Relaxed structures: LaPd6Sb

In LaPd6Sb, a fraction x of the Pd atoms was replaced by Pt. Every composition used one cell of 16 atoms with 12 of these sites, and the atoms and the lattice relaxed.

LaPd4Pt2Sb (P-4m2), relaxed in r2SCAN (VASP):
{"group": "P-4m2", "cell": {"a": 4.161, "c": 8.101}, "sites": [["La", "1a", 0, 0, 0], ["Pd", "1b", 0.5, 0.5, 0], ["Pd", "1c", 0.5, 0.5, 0.5], ["Pd", "2g", 0, 0.5, 0.2664], ["Pt", "2g", 0, 0.5, 0.7327], ["Sb", "1d", 0, 0, 0.5]]}

LaPd4Pt2Sb (P-4m2), relaxed in PBEsol (VASP):
{"group": "P-4m2", "cell": {"a": 4.104, "c": 8.077}, "sites": [["La", "1a", 0, 0, 0], ["Pd", "1b", 0.5, 0.5, 0], ["Pd", "1c", 0.5, 0.5, 0.5], ["Pd", "2g", 0, 0.5, 0.2644], ["Pt", "2g", 0, 0.5, 0.7352], ["Sb", "1d", 0, 0, 0.5]]}

La2Pd5Pt7Sb2 (Fmm2), relaxed in PBEsol (VASP):
{"group": "Fmm2", "cell": {"a": 8.168, "b": 8.182, "c": 16.354}, "sites": [["La", "8d", 0.2484, 0, 0.7495], ["Pd", "4a", 0, 0, 0.618], ["Pd", "8c", 0, 0.2475, 0.5001], ["Pd", "8c", 0, 0.2483, 0.2501], ["Pt", "4a", 0, 0, 0.1175], ["Pt", "4a", 0, 0, 0.3814], ["Pt", "4a", 0, 0, 0.883], ["Pt", "8b", 0.25, 0.25, 0.118], ["Pt", "8b", 0.25, 0.25, 0.3819], ["Sb", "8d", 0.2496, 0, 0.5004]]}

La2Pd3Pt9Sb2 (I4/mmm), relaxed in PBEsol (VASP):
{"group": "I4/mmm", "cell": {"a": 5.794, "c": 16.335}, "sites": [["La", "4c", 0, 0.5, 0], ["Pd", "2b", 0, 0, 0.5], ["Pd", "4e", 0, 0, 0.2518], ["Pt", "2a", 0, 0, 0], ["Pt", "16m", 0.2489, 0.2489, 0.1321], ["Sb", "4d", 0, 0.5, 0.25]]}

LaPt6Sb (P4/mmm), relaxed in r2SCAN (VASP):
{"group": "P4/mmm", "cell": {"a": 4.159, "c": 8.187}, "sites": [["La", "1a", 0, 0, 0], ["Pt", "1c", 0.5, 0.5, 0], ["Pt", "1d", 0.5, 0.5, 0.5], ["Pt", "4i", 0, 0.5, 0.2657], ["Sb", "1b", 0, 0, 0.5]]}

LaPt6Sb (P4/mmm), relaxed in PBEsol (VASP):
{"group": "P4/mmm", "cell": {"a": 4.116, "c": 8.147}, "sites": [["La", "1a", 0, 0, 0], ["Pt", "1c", 0.5, 0.5, 0], ["Pt", "1d", 0.5, 0.5, 0.5], ["Pt", "4i", 0, 0.5, 0.2631], ["Sb", "1b", 0, 0, 0.5]]}
